Computed properties of In2Sb2S3Se3 (R3m)

This crystal was built from Bi2Sb2S3Se3 (R3m; itself made from Bi2Sb2Se3Te3 by substitution) by replacing Bi by In.

Structure relaxed by r2SCAN+D3(BJ) in our DFT code. Relaxed separately: the hybrid HSE06+D3(BJ) (our DFT code) and rVV10 (our DFT code).

Computing times, on virtual CPUs of a shared AMD EPYC server
Method | k-points | One run
r2SCAN+D3(BJ) (our DFT code) | 6×6×6 | 92 s on 1 CPU
rVV10 (our DFT code) | 6×6×6 | 72 s on 1 CPU
r2SCAN (VASP) | 6×6×6 | not given
TM (VASP) | 6×6×6 | not given
DD-RSH-CAM (our DFT code) | 4×4×4 | 1.7 min on 2 CPUs
HSE06+D3(BJ) (our DFT code) | 4×4×4 | 1.8 min on 2 CPUs
One run is the wall time to compute the 10-atom cell from scratch, at fixed geometry with those k-points, plus any analysis of its bands, orbitals and charges, which differs between methods. One run of DD-RSH-CAM (our DFT code) leaves out the run for its permittivity. Semilocal runs correct the energies, forces and stresses of HSE06+D3(BJ) (our DFT code) for a coarse k-mesh, and a single run's time leaves them out.

Spin-orbit coupling is left out of the properties listed below, though the crystal holds Sb. The formation energy's elemental references include the S8 molecule. HSE06+D3(BJ) (our DFT code): In tests on layered crystals, this functional made a layer's own lattice about 1% too small, and put the layers about 3% too close. The HSE06+D3(BJ) k-mesh is coarse, which can put its gap about 0.05 eV off.

Property | r2SCAN+D3(BJ) | HSE06+D3(BJ) | rVV10
Band gap (eV) | 1.06 | 1.23 | 0.72
Formation energy (eV/atom) | −0.503 | −0.486 | −0.415
Volume per atom (Å³) | 24.80 | 23.60 | 25.78
Harmonic-mean electron mass (m_e) | 0.265 | 0.235 | 0.276
Harmonic-mean hole mass (m_e) | 0.85 | 0.69 | 0.68

In r2SCAN+D3(BJ) the gap is indirect; the valence edge is mainly S p and Se p. LDA in the program VASP disagrees on the harmonic-mean hole mass, giving 0.42 m_e.

At 0 K, r2SCAN+D3(BJ) finds no imaginary vibration at the zone centre.

The crystal is trigonal (R3m). Its primitive cell in POSCAR format:
In2Sb2S3Se3
1.0
1.9677 3.4081 0
-1.9677 3.4081 0
0 -2.2721 18.4923
S Se Sb In
3 3 2 2
Direct
0.6105 0.6105 0.8316
0.3903 0.3903 0.171
0.8928 0.8928 0.6783
0.9975 0.9975 0.9926
0.4998 0.4998 0.4995
0.1097 0.1097 0.3291
0.6989 0.6989 0.0968
0.2014 0.2014 0.6041
0.8007 0.8007 0.4021
0.2983 0.2983 0.8948

Sb has 3 S at 2.65 and 3 Se at 2.98 Å.